Relaxed structures: WMoN2

Biaxial strain was applied to WMoN2 in the (0001) plane. Positive strain is tensile. The atoms and the rest of the lattice relaxed, so that the only stress is the imposed one.

WMoN2 (P-3m1), -2% biaxial strain in the (0001) plane, relaxed in PBEsol (VASP):
{"group": "P-3m1", "cell": {"a": 2.775, "c": 5.768}, "sites": [["Mo", "1a", 0, 0, 0], ["N", "2d", "1/3", "2/3", 0.7495], ["W", "1b", 0, 0, 0.5]]}

WMoN2 (P-3m1), +2% biaxial strain in the (0001) plane, relaxed in PBEsol (VASP):
{"group": "P-3m1", "cell": {"a": 2.888, "c": 5.627}, "sites": [["Mo", "1a", 0, 0, 0], ["N", "2d", "1/3", "2/3", 0.7482], ["W", "1b", 0, 0, 0.5]]}

WMoN2 (P-3m1), +2% biaxial strain in the (0001) plane, other dimensions held, relaxed in PBEsol (VASP):
{"group": "P-3m1", "cell": {"a": 2.888, "c": 5.696}, "sites": [["Mo", "1a", 0, 0, 0], ["N", "2d", "1/3", "2/3", 0.748], ["W", "1b", 0, 0, 0.5]]}
